Relaxed structures: NbS2

A uniaxial stress strained a sheet of NbS2 in its plane, at right angles to a shortest lattice vector. Positive strain is tensile. The atoms and the rest of the lattice relaxed, so that the only stress is the imposed one.

A sheet of NbS2, relaxed in rVV10 (VASP):
3
Lattice="0 3.4223 0 -2.9638 -1.7112 0 0 0 16.1049" pbc="T T F"
S -1.976 0 6.498
Nb 0 0 8.052
S -0.988 1.711 9.607

A sheet of NbS2, relaxed in WC (SIESTA):
3
Lattice="0 3.3464 0 -2.8981 -1.6732 0 0 0 16.1049" pbc="T T F"
S -1.932 0 6.511
Nb 0 0 8.052
S -0.966 1.673 9.594

A sheet of NbS2, -1% uniaxial strain in its plane, at right angles to a shortest lattice vector, relaxed in r2SCAN (VASP):
3
Lattice="0 3.4018 0 -2.9085 -1.7009 0 0 0 16.1049" pbc="T T F"
S -1.947 0 6.529
Nb 0 0 8.052
S -0.961 1.701 9.576

A sheet of NbS2, -1% uniaxial strain in its plane, at right angles to a shortest lattice vector, relaxed in PBEsol (GPAW):
3
Lattice="0 3.3317 0 -2.8485 -1.6658 0 0 0 16.1049" pbc="T T F"
S -1.908 0 6.506
Nb 0 0 8.052
S -0.941 1.666 9.599

A sheet of NbS2, -1% uniaxial strain in its plane, at right angles to a shortest lattice vector, relaxed in WC (SIESTA):
3
Lattice="0 3.3548 0 -2.8691 -1.6774 0 0 0 16.1049" pbc="T T F"
S -1.921 0 6.506
Nb 0 0 8.052
S -0.948 1.677 9.599

A sheet of NbS2, +1% uniaxial strain in its plane, at right angles to a shortest lattice vector, relaxed in r2SCAN (VASP):
3
Lattice="0 3.383 0 -2.9673 -1.6915 0 0 0 16.1049" pbc="T T F"
S -1.97 0 6.539
Nb 0 0 8.052
S -0.997 1.691 9.565

A sheet of NbS2, +1% uniaxial strain in its plane, at right angles to a shortest lattice vector, relaxed in PBEsol (GPAW):
3
Lattice="0 3.313 0 -2.906 -1.6565 0 0 0 16.1049" pbc="T T F"
S -1.929 0 6.517
Nb 0 0 8.052
S -0.977 1.656 9.588

A sheet of NbS2, +1% uniaxial strain in its plane, at right angles to a shortest lattice vector, relaxed in WC (SIESTA):
3
Lattice="0 3.3377 0 -2.927 -1.6689 0 0 0 16.1049" pbc="T T F"
S -1.943 0 6.517
Nb 0 0 8.052
S -0.984 1.669 9.588

A sheet of NbS2, +2% uniaxial strain in its plane, at right angles to a shortest lattice vector, relaxed in r2SCAN (VASP):
3
Lattice="0 3.3742 0 -2.9966 -1.6871 0 0 0 16.1049" pbc="T T F"
S -1.982 0 6.545
Nb 0 0 8.052
S -1.015 1.687 9.56

A sheet of NbS2, +2% uniaxial strain in its plane, at right angles to a shortest lattice vector, relaxed in PBEsol (GPAW):
3
Lattice="0 3.3043 0 -2.9348 -1.6522 0 0 0 16.1049" pbc="T T F"
S -1.94 0 6.522
Nb 0 0 8.052
S -0.995 1.652 9.583

A sheet of NbS2, +2% uniaxial strain in its plane, at right angles to a shortest lattice vector, relaxed in rVV10 (VASP):
3
Lattice="0 3.4047 0 -3.0235 -1.7024 0 0 0 16.1049" pbc="T T F"
S -2 0 6.509
Nb 0 0 8.052
S -1.024 1.702 9.596

A sheet of NbS2, +2% uniaxial strain in its plane, at right angles to a shortest lattice vector, relaxed in WC (SIESTA):
3
Lattice="0 3.3298 0 -2.956 -1.6649 0 0 0 16.1049" pbc="T T F"
S -1.954 0 6.522
Nb 0 0 8.052
S -1.002 1.665 9.583

A sheet of NbS2, +2% uniaxial strain in its plane, at right angles to a shortest lattice vector, other dimensions held, relaxed in r2SCAN (VASP):
3
Lattice="0 3.3924 0 -2.9966 -1.6962 0 0 0 16.1049" pbc="T T F"
S -1.985 0 6.549
Nb 0 0 8.052
S -1.011 1.696 9.556

A sheet of NbS2, +2% uniaxial strain in its plane, at right angles to a shortest lattice vector, other dimensions held, relaxed in PBEsol (GPAW):
3
Lattice="0 3.3224 0 -2.9348 -1.6612 0 0 0 16.1049" pbc="T T F"
S -1.944 0 6.526
Nb 0 0 8.052
S -0.991 1.661 9.579

A sheet of NbS2, +2% uniaxial strain in its plane, at right angles to a shortest lattice vector, other dimensions held, relaxed in WC (SIESTA):
3
Lattice="0 3.3464 0 -2.956 -1.6732 0 0 0 16.1049" pbc="T T F"
S -1.958 0 6.526
Nb 0 0 8.052
S -0.998 1.673 9.579
